NiPt5Rh2 (I4/mmm)

NiPt5Rh2 was derived from Ir3Rh (Pm-3m) by replacing Ir by Ni, then replacing 83.3% of the Ni by Pt in an ordered pattern.

How was it computed?
We optimised the atoms and lattice with plane-wave r2SCAN, keeping the symmetry. For comparison we relaxed it with PBEsol and the machine-learned potential MACE-MPA-0.

Computing times, on virtual CPUs of a shared Intel Xeon server
Method | k-points | One run
r2SCAN | 10×10×10 | 3.2 min on 4 CPUs
PBEsol | 10×10×10 | 3.5 min on 2 CPUs
MACE-MPA-0 | n/a | 1 s on 1 CPU
PBEsol+DMFT (w2dynamics) | 10×10×10 | not given
One run is the wall time to compute the 8-atom cell from scratch, at fixed geometry with those k-points, plus any analysis of its bands, orbitals and charges, which differs between methods. DMFT's k-points and times are for primitive cells, which can have fewer atoms, and one run covers its bands and all the iterations of its loop.

r2SCAN tends to overstate a metal's moments. The density of states is a broadened average over interpolated bands, and can be 20% or more from the value at the Fermi level itself. Bulk NiPt5Rh2 was computed with parallel spins. At its relaxed geometry under PBEsol, one antiparallel start ends about 40 meV per magnetic atom higher, and no other order was tried. That test may not hold for r2SCAN, which finds much larger moments.

What does the calculation predict?
Property | r2SCAN | PBEsol | MACE-MPA-0
Formation energy (eV/atom) | −0.044 | −0.021 | −0.029
Spin moment per atom (μB) | 0.37 | 0.23 | n/a
Volume per atom (Å³) | 14.44 | 14.17 | 14.82
Bulk modulus (GPa) | n/a | n/a | 248
Density of states within 0.4 eV of E_F (states/eV per atom) | 1.29 | 1.48 | n/a

It has no band gap in r2SCAN, and the states at the Fermi level are mainly Pt d and Rh d. Dynamical mean-field theory (PBEsol+DMFT in w2dynamics; U = 8.5 eV and J = 0.93 eV on Ni d; U = 4.5 eV and J = 0.67 eV on Rh d) describes the paramagnet at 600 K. Such results depend on U and J. The paramagnet is a Fermi liquid. It has a mass enhancement of 1.5 and no large unscreened d moment.

What is known of its stability?
At 0 K, r2SCAN finds no imaginary vibration at the zone centre. Its r2SCAN energy of mixing from Ni3Rh and Pt3Rh in the Pm-3m structure is −35 meV/atom.

Where are the atoms?
The crystal is tetragonal (I4/mmm). Its primitive cell in POSCAR format:
NiPt5Rh2
1.0
3.8687 0 3.8604
0 3.8687 3.8604
-3.8687 0 3.8604
Rh Pt Ni
2 5 1
Direct
0 0 0
0.5 0 0.5
0 0.5 0
0.5 0.5 0.5
0.5 0 0
0 0 0.5
0 0.5 0.5
0.5 0.5 0